Relaxed structures: KVF3

One point defect at a time was put into KVF3: F vacancy; V vacancy. The perfect cell has 40 atoms. Its lattice was held, and the atoms relaxed.

KVF3 (Pm-3m), spin-polarized, not the ground state, relaxed in r2SCAN (our DFT code):
{"group": "Pm-3m", "cell": {"a": 4.127}, "sites": [["F", "3c", 0, 0.5, 0.5], ["K", "1a", 0, 0, 0], ["V", "1b", 0.5, 0.5, 0.5]]}

KVF3 (Pm-3m), spin-polarized, not the ground state, relaxed in PBEsol+U (our DFT code):
{"group": "Pm-3m", "cell": {"a": 4.142}, "sites": [["F", "3c", 0, 0.5, 0.5], ["K", "1a", 0, 0, 0], ["V", "1b", 0.5, 0.5, 0.5]]}

KVF3 (Pm-3m), spin-polarized, not the ground state, relaxed in r2SCAN+rVV10 (our DFT code):
{"group": "Pm-3m", "cell": {"a": 4.108}, "sites": [["F", "3c", 0, 0.5, 0.5], ["K", "1a", 0, 0, 0], ["V", "1b", 0.5, 0.5, 0.5]]}

A neutral F vacancy in KVF3 (Pm-3m), 40-atom cell, spin-polarized, not the ground state, relaxed in r2SCAN (our DFT code):
{"group": "P4/mmm", "cell": {"a": 8.255, "c": 8.255}, "sites": [["F", "1b", 0, 0, 0.5], ["F", "1c", 0.5, 0.5, 0], ["F", "1d", 0.5, 0.5, 0.5], ["F", "2e", 0, 0.5, 0.5], ["F", "2f", 0, 0.5, 0], ["F", "8s", 0, 0.2497, 0.2502], ["F", "8t", 0.2501, 0.5, 0.2492], ["K", "4j", 0.2566, 0.2566, 0], ["K", "4k", 0.2463, 0.2463, 0.5], ["V", "2g", 0, 0, 0.2374], ["V", "2h", 0.5, 0.5, 0.2512], ["V", "4i", 0, 0.5, 0.2498]]}

A neutral F vacancy in KVF3 (Pm-3m), 40-atom cell, spin-polarized, not the ground state, relaxed in PBEsol (Quantum ESPRESSO):
{"group": "P4/mmm", "cell": {"a": 8.204, "c": 8.204}, "sites": [["F", "1b", 0, 0, 0.5], ["F", "1c", 0.5, 0.5, 0], ["F", "1d", 0.5, 0.5, 0.5], ["F", "2e", 0, 0.5, 0.5], ["F", "2f", 0, 0.5, 0], ["F", "8s", 0, 0.2497, 0.2501], ["F", "8t", 0.2501, 0.5, 0.2491], ["K", "4j", 0.2561, 0.2561, 0], ["K", "4k", 0.2457, 0.2457, 0.5], ["V", "2g", 0, 0, 0.2363], ["V", "2h", 0.5, 0.5, 0.2512], ["V", "4i", 0, 0.5, 0.2496]]}

A neutral F vacancy in KVF3 (Pm-3m), 40-atom cell, spin-polarized, not the ground state, relaxed in PBEsol+U (our DFT code):
{"group": "P4/mmm", "cell": {"a": 8.283, "c": 8.283}, "sites": [["F", "1b", 0, 0, 0.5], ["F", "1c", 0.5, 0.5, 0], ["F", "1d", 0.5, 0.5, 0.5], ["F", "2e", 0, 0.5, 0.5], ["F", "2f", 0, 0.5, 0], ["F", "8s", 0, 0.2497, 0.2493], ["F", "8t", 0.2501, 0.5, 0.2489], ["K", "4j", 0.2568, 0.2568, 0], ["K", "4k", 0.246, 0.246, 0.5], ["V", "2g", 0, 0, 0.2388], ["V", "2h", 0.5, 0.5, 0.2513], ["V", "4i", 0, 0.5, 0.2497]]}

A neutral F vacancy in KVF3 (Pm-3m), 40-atom cell, spin-polarized, not the ground state, relaxed in r2SCAN+rVV10 (our DFT code):
{"group": "P4/mmm", "cell": {"a": 8.216, "c": 8.216}, "sites": [["F", "1b", 0, 0, 0.5], ["F", "1c", 0.5, 0.5, 0], ["F", "1d", 0.5, 0.5, 0.5], ["F", "2e", 0, 0.5, 0.5], ["F", "2f", 0, 0.5, 0], ["F", "8s", 0, 0.2496, 0.2506], ["F", "8t", 0.2501, 0.5, 0.2492], ["K", "4j", 0.2568, 0.2568, 0], ["K", "4k", 0.2463, 0.2463, 0.5], ["V", "2g", 0, 0, 0.2363], ["V", "2h", 0.5, 0.5, 0.2513], ["V", "4i", 0, 0.5, 0.2498]]}

A neutral V vacancy in KVF3 (Pm-3m), 40-atom cell, spin-polarized, not the ground state, relaxed in r2SCAN (our DFT code):
{"group": "Pm-3m", "cell": {"a": 8.255}, "sites": [["F", "6e", 0, 0, 0.2661], ["F", "6f", 0.2492, 0.5, 0.5], ["F", "12h", 0, 0.25, 0.5], ["K", "8g", 0.2309, 0.2309, 0.2309], ["V", "1b", 0.5, 0.5, 0.5], ["V", "3c", 0, 0.5, 0.5], ["V", "3d", 0, 0, 0.5]]}

A neutral V vacancy in KVF3 (Pm-3m), 40-atom cell, spin-polarized, not the ground state, relaxed in PBEsol (Quantum ESPRESSO):
{"group": "Pm-3m", "cell": {"a": 8.204}, "sites": [["F", "6e", 0, 0, 0.2653], ["F", "6f", 0.2494, 0.5, 0.5], ["F", "12h", 0, 0.2505, 0.5], ["K", "8g", 0.2301, 0.2301, 0.2301], ["V", "1b", 0.5, 0.5, 0.5], ["V", "3c", 0, 0.5, 0.5], ["V", "3d", 0, 0, 0.5]]}

A neutral V vacancy in KVF3 (Pm-3m), 40-atom cell, spin-polarized, not the ground state, relaxed in r2SCAN+rVV10 (our DFT code):
{"group": "Pm-3m", "cell": {"a": 8.216}, "sites": [["F", "6e", 0, 0, 0.265], ["F", "6f", 0.2492, 0.5, 0.5], ["F", "12h", 0, 0.2501, 0.5], ["K", "8g", 0.2313, 0.2313, 0.2313], ["V", "1b", 0.5, 0.5, 0.5], ["V", "3c", 0, 0.5, 0.5], ["V", "3d", 0, 0, 0.5]]}
